Relaxed structures: NaSbO3

Films of NaSbO3 with (11-20) faces were cut to different thicknesses. Each has the bulk's composition, and bare surfaces. The in-plane lattice was held at the bulk's, and all atoms relaxed.

NaSbO3 (R-3), relaxed in r2SCAN (VASP):
{"group": "R-3", "cell": {"a": 5.31, "c": 15.855}, "sites": [["Na", "6c", 0, 0, 0.36], ["O", "18f", 0.0105, 0.6227, 0.4293], ["Sb", "6c", 0, 0, 0.1606]]}

The (11-20) surface of NaSbO3 (R-3), 5.3 Å film, relaxed in r2SCAN (VASP):
20
Lattice="8.0942 0.0239 0 -1.1445 6.0007 0 0 0 17.7989" pbc="T T F"
O 1.201 3.719 6.362
Na 6.964 4.004 6.629
O 7.278 0.048 6.841
O 4.036 0.381 7.029
Na 0.957 1.483 7.336
Sb 2.106 4.652 7.688
Sb 5.792 0.31 7.919
O 6.13 2.318 7.983
O 3.964 4.425 8.279
O 0.787 5.729 8.686
O 1.543 3.284 9.113
O 6.46 4.612 9.52
O 5.439 0.718 9.816
Sb 5.777 2.726 9.88
Sb 0.224 4.361 10.11
Na 2.518 1.53 10.463
O 7.533 2.655 10.77
O 4.291 2.988 10.958
Na 3.461 5.033 11.17
O 1.129 5.294 11.437

The (11-20) surface of NaSbO3 (R-3), 5.3 Å film, relaxed in PBEsol (VASP):
20
Lattice="8.1529 0 0 -1.1706 6.0528 0 0 0 17.7989" pbc="T T F"
O 1.199 3.738 6.358
Na 7.008 4.058 6.682
O 7.324 0.051 6.836
O 4.058 0.367 7.013
Na 0.951 1.506 7.325
Sb 2.108 4.683 7.689
Sb 5.822 0.305 7.915
O 6.131 2.325 7.965
O 3.974 4.465 8.304
O 0.768 5.77 8.672
O 1.553 3.31 9.127
O 6.499 4.615 9.495
O 5.513 0.702 9.834
Sb 5.822 2.722 9.884
Sb 0.213 4.396 10.11
Na 2.541 1.521 10.474
O 7.586 2.659 10.786
O 4.32 2.976 10.963
Na 3.466 5.021 11.116
O 1.121 5.341 11.441

The (11-20) surface of NaSbO3 (R-3), 8.0 Å film, relaxed in r2SCAN (VASP):
30
Lattice="8.0942 0.0239 0 -1.1445 6.0007 0 0 0 20.4665" pbc="T T F"
O 1.162 3.519 6.443
O 6.966 0.552 6.462
Na 6.548 4.192 7.031
O 3.887 4.659 7.219
Na 0.776 1.425 7.256
Sb 5.513 0.551 7.617
O 3.487 0.639 7.716
Sb 1.968 4.653 7.66
O 5.717 2.4 8.389
O 0.166 5.059 8.537
O 6.169 0.09 9.4
O 2.326 3.957 9.472
O 0.256 2.219 9.635
Na 2.627 1.656 9.828
Sb 6.476 1.891 10.186
Sb 0.474 4.133 10.28
Na 4.322 4.369 10.639
O 6.693 3.805 10.831
O 4.624 2.068 10.995
O 0.78 5.934 11.066
O 6.784 0.966 11.93
O 1.233 3.624 12.077
Sb 4.982 1.372 12.806
O 3.462 5.385 12.75
Sb 1.437 5.474 12.85
O 3.063 1.365 13.248
Na 6.174 4.6 13.211
Na 0.401 1.833 13.436
O 5.788 2.506 14.024
O -0.017 5.473 14.004

The (11-20) surface of NaSbO3 (R-3), 8.0 Å film, relaxed in PBEsol (VASP):
30
Lattice="8.1529 0 0 -1.1706 6.0528 0 0 0 20.4665" pbc="T T F"
O 7 0.519 6.434
O 1.151 3.588 6.4
Na 6.573 4.237 7.043
Na 0.724 1.501 7.191
O 3.898 4.679 7.227
Sb 5.548 0.534 7.609
O 3.514 0.636 7.698
Sb 1.962 4.694 7.656
O 5.758 2.4 8.368
O 0.156 5.1 8.535
O 6.216 0.076 9.401
O 2.326 3.97 9.473
O 0.253 2.237 9.636
Na 2.657 1.648 9.825
Sb 6.516 1.893 10.182
Sb 0.467 4.16 10.284
Na 4.326 4.405 10.642
O 6.729 3.816 10.83
O 4.656 2.083 10.994
O 0.766 5.977 11.065
O 6.826 0.953 11.931
O 1.224 3.653 12.099
Sb 5.02 1.359 12.811
O 3.468 5.416 12.768
Sb 1.434 5.519 12.857
O 3.085 1.374 13.24
Na 6.258 4.552 13.275
Na 0.409 1.816 13.423
O -0.018 5.534 14.033
O 5.831 2.465 14.067

The (11-20) surface of NaSbO3 (R-3), 10.7 Å film, relaxed in r2SCAN (VASP):
40
Lattice="8.0942 0.0239 0 -1.1445 6.0007 0 0 0 23.134" pbc="T T F"
O 6.645 1.396 6.423
O 1.098 3.647 6.409
Na 6.785 3.742 6.972
O 3.83 4.962 7.087
Na 0.761 1.475 7.301
Sb 5.345 0.846 7.629
Sb 1.928 4.784 7.614
O 3.33 0.787 7.781
O 5.417 2.601 8.644
O 0.143 5.135 8.571
O 6.175 0.224 9.294
O 2.318 3.942 9.335
O 0.159 2.254 9.511
Na 2.564 1.615 10.066
Sb 6.427 1.95 10.25
Sb 0.5 4.11 10.242
Na 4.417 4.255 10.203
O 6.733 3.851 10.867
O 4.632 1.967 11.19
O 0.915 5.737 11.296
O 1.415 3.276 11.838
O 6.937 1.069 11.944
O 3.692 5.186 12.267
Sb 5.142 1.086 12.884
Na 6.008 4.782 12.931
Sb 1.831 4.903 12.892
Na 0.911 1.397 13.068
O 3.316 0.758 13.623
O 5.394 2.812 13.84
O 0.012 5.07 13.799
O 6.152 0.435 14.49
O 2.187 3.878 14.563
O 0.145 2.225 15.353
Sb 6.224 2.191 15.505
Sb 0.402 4.229 15.52
Na 2.713 1.537 15.833
O 6.595 4.075 16.047
Na 3.64 5.295 16.162
O 4.924 1.64 16.711
O 1.232 5.366 16.725

The (11-20) surface of NaSbO3 (R-3), 10.7 Å film, relaxed in PBEsol (VASP):
40
Lattice="8.1529 0 0 -1.1706 6.0528 0 0 0 23.134" pbc="T T F"
O 6.668 1.403 6.387
O 1.087 3.697 6.378
Na 6.836 3.75 6.954
O 3.839 4.997 7.073
Na 0.74 1.512 7.269
Sb 5.376 0.842 7.613
Sb 1.924 4.827 7.602
O 3.349 0.789 7.763
O 5.441 2.608 8.634
O 0.133 5.18 8.562
O 6.23 0.215 9.277
O 2.322 3.964 9.326
O 0.153 2.274 9.503
Na 2.597 1.627 10.068
Sb 6.466 1.952 10.243
Sb 0.495 4.139 10.237
Na 4.435 4.304 10.194
O 6.77 3.863 10.861
O 4.664 1.975 11.191
O 0.904 5.78 11.295
O 1.416 3.299 11.839
O 6.98 1.052 11.943
O 3.703 5.216 12.273
Sb 5.178 1.074 12.891
Na 6.039 4.776 12.94
Sb 1.826 4.94 12.897
Na 0.894 1.399 13.066
O 3.338 0.752 13.631
O -0.002 5.115 13.808
O 5.414 2.811 13.857
O 6.203 0.418 14.5
O 2.187 3.899 14.572
O 0.143 2.238 15.371
Sb 6.268 2.184 15.521
Sb 0.397 4.252 15.532
Na 2.751 1.514 15.865
O 6.634 4.082 16.061
Na 3.638 5.329 16.18
O 4.976 1.623 16.747
O 1.234 5.382 16.756
